Trigonal LaYGa2Si2 from first principles

This crystal was built from LaYGa2Al2 (P-3m1) by replacing Al by Si.

PBEsol: plane-wave DFT (our DFT code), gave the structure
PET-OMat-S: machine-learned potential, relaxed for itself

Computing times, on virtual CPUs of a shared AMD EPYC server
Method | k-points | One run
PBEsol (our DFT code) | 10×10×5 | 30 s on 1 CPU
MS2 (GPAW) | 10×10×5 | not given
HSE06 (our DFT code) | 8×8×4 | 56 s on 4 CPUs
HSEsol (our DFT code) | 8×8×4 | 68 s on 4 CPUs
PET-OMat-S | n/a | under 1 s on 1 CPU
One run is the wall time to compute the 6-atom cell from scratch, at fixed geometry with those k-points, plus any analysis of its bands, orbitals and charges, which differs between methods.

The plasma energy is the unscreened one, from the bands' slopes on the Fermi surface, which was sampled on a fine grid of its own, and not on the k-mesh. It is not the plasmon's energy, which is shifted by transitions between bands. Among metals that have been measured, Drude fits to optical data mostly come within 10% of such values for simple and noble metals. They are up to about 40% lower for transition metals and their compounds, and lower still for strongly correlated ones. The mean over directions is a root mean square. The resistivity is only the part that phonons cause in a perfect, ordered crystal, by the Boltzmann equation with harmonic phonons and no thermal expansion. In tests, half of 74 compounds measured 1.1 to 2 times r2SCAN's value, or 1.2 to 2.1 times PBEsol's, in part from their defects. A quarter measured more, carbides often several times as much, and a few about a third less than was computed. The mean over directions is the inverse of the mean conductivity, and is near a polycrystal's value.

Trigonal, P-3m1 (No. 164), with a = 4.112 Å, c = 8.374 Å
Si 2d (2/3, 1/3, 0.277)
Ga 2d (1/3, 2/3, 0.245)
Y 1b (0, 0, 1/2)
La 1a (0, 0, 0)

Method | Formation energy (eV/atom) | Volume per atom (Å³) | Resistivity from phonons at 300 K (mean over directions), in μΩ cm | Drude plasma energy (mean over directions), in eV
PBEsol | −0.738 | 20.43 | 26.0 | 2.90
PET-OMat-S | −0.673 | 21.38 | n/a | n/a

It has no band gap in PBEsol. It has none in HSE06 or HSEsol either. SOGGA in the program VASP has no result, as it relaxes the parent to another structure.

At 0 K, PBEsol finds no imaginary vibration in a supercell of 192 atoms.